Relaxed structures: Ti2TaSn

One point defect at a time was put into Ti2TaSn: Ti vacancy; Sn vacancy; Ta vacancy. The perfect cell has 32 atoms. Its lattice was held, and the atoms relaxed.

A neutral Ti vacancy in Ti2TaSn (P42/mmc), 32-atom cell, relaxed in r2SCAN:
{"group": "Imm2", "cell": {"a": 10.46, "b": 10.586, "c": 10.46}, "sites": [["Sn", "4c", 0.2453, 0, 0.5019], ["Sn", "4c", 0.2481, 0.5, 0.4969], ["Sn", "4d", 0, 0.2465, 0.2468], ["Sn", "4d", 0, 0.2513, 0.7531], ["Ta", "8e", 0.2452, 0.3721, 0.2486], ["Ta", "8e", 0.2484, 0.1232, 0.2487], ["Ti", "2a", 0, 0, 0.1082], ["Ti", "2a", 0, 0, 0.3729], ["Ti", "2a", 0, 0, 0.6456], ["Ti", "2b", 0, 0.5, 0.1271], ["Ti", "2b", 0, 0.5, 0.3733], ["Ti", "2b", 0, 0.5, 0.626], ["Ti", "2b", 0, 0.5, 0.8749], ["Ti", "8e", 0.1235, 0.2479, 0.5012], ["Ti", "8e", 0.1304, 0.2552, 0.0018]]}

A neutral Ti vacancy in Ti2TaSn (P42/mmc), 32-atom cell, relaxed in PBEsol:
{"group": "Imm2", "cell": {"a": 10.368, "b": 10.514, "c": 10.368}, "sites": [["Sn", "4c", 0.2452, 0, 0.5012], ["Sn", "4c", 0.2488, 0.5, 0.4969], ["Sn", "4d", 0, 0.2467, 0.2472], ["Sn", "4d", 0, 0.2507, 0.7534], ["Ta", "8e", 0.2453, 0.3726, 0.2485], ["Ta", "8e", 0.2488, 0.1237, 0.2483], ["Ti", "2a", 0, 0, 0.1095], ["Ti", "2a", 0, 0, 0.3726], ["Ti", "2a", 0, 0, 0.6466], ["Ti", "2b", 0, 0.5, 0.1266], ["Ti", "2b", 0, 0.5, 0.374], ["Ti", "2b", 0, 0.5, 0.6265], ["Ti", "2b", 0, 0.5, 0.8737], ["Ti", "8e", 0.1236, 0.2484, 0.5014], ["Ti", "8e", 0.1305, 0.2549, 0.0018]]}

A neutral Sn vacancy in Ti2TaSn (P42/mmc), 32-atom cell, relaxed in r2SCAN:
{"group": "Immm", "cell": {"a": 10.46, "b": 10.46, "c": 10.586}, "sites": [["Sn", "2a", 0, 0, 0], ["Sn", "2c", 0, 0, 0.5], ["Sn", "2d", 0, 0.5, 0], ["Sn", "8k", 0.25, 0.25, 0.25], ["Ta", "8l", 0, 0.25, 0.3771], ["Ta", "8l", 0, 0.2522, 0.1272], ["Ti", "8m", 0.1226, 0.5, 0.2473], ["Ti", "8m", 0.1253, 0, 0.2504], ["Ti", "8n", 0.2428, 0.377, 0.5], ["Ti", "8n", 0.2496, 0.3714, 0]]}

A neutral Sn vacancy in Ti2TaSn (P42/mmc), 32-atom cell, relaxed in PBEsol:
{"group": "Immm", "cell": {"a": 10.368, "b": 10.368, "c": 10.514}, "sites": [["Sn", "2a", 0, 0, 0], ["Sn", "2c", 0, 0, 0.5], ["Sn", "2d", 0, 0.5, 0], ["Sn", "8k", 0.25, 0.25, 0.25], ["Ta", "8l", 0, 0.2509, 0.1268], ["Ta", "8l", 0, 0.2528, 0.3768], ["Ti", "8m", 0.1223, 0.5, 0.2504], ["Ti", "8m", 0.1252, 0, 0.2496], ["Ti", "8n", 0.2428, 0.3768, 0.5], ["Ti", "8n", 0.2498, 0.3716, 0]]}

A neutral Ta vacancy in Ti2TaSn (P42/mmc), 32-atom cell, relaxed in r2SCAN:
{"group": "I-4m2", "cell": {"a": 10.46, "c": 10.586}, "sites": [["Sn", "8i", 0, 0.2474, 0.874], ["Sn", "8i", 0, 0.2485, 0.3767], ["Ta", "2a", 0, 0, 0], ["Ta", "2c", 0, 0.5, 0.25], ["Ta", "2d", 0, 0.5, 0.75], ["Ta", "4e", 0, 0, 0.2597], ["Ta", "4f", 0, 0.5, 0.0008], ["Ti", "16j", 0.1238, 0.2497, 0.1262], ["Ti", "16j", 0.1253, 0.2539, 0.628]]}

A neutral Ta vacancy in Ti2TaSn (P42/mmc), 32-atom cell, relaxed in PBEsol:
{"group": "I-4m2", "cell": {"a": 10.368, "c": 10.514}, "sites": [["Sn", "8i", 0, 0.247, 0.3777], ["Sn", "8i", 0, 0.248, 0.8751], ["Ta", "2a", 0, 0, 0], ["Ta", "2c", 0, 0.5, 0.25], ["Ta", "2d", 0, 0.5, 0.75], ["Ta", "4e", 0, 0, 0.2579], ["Ta", "4f", 0, 0.5, 0.0023], ["Ti", "16j", 0.1242, 0.2499, 0.1268], ["Ti", "16j", 0.1246, 0.2538, 0.6285]]}
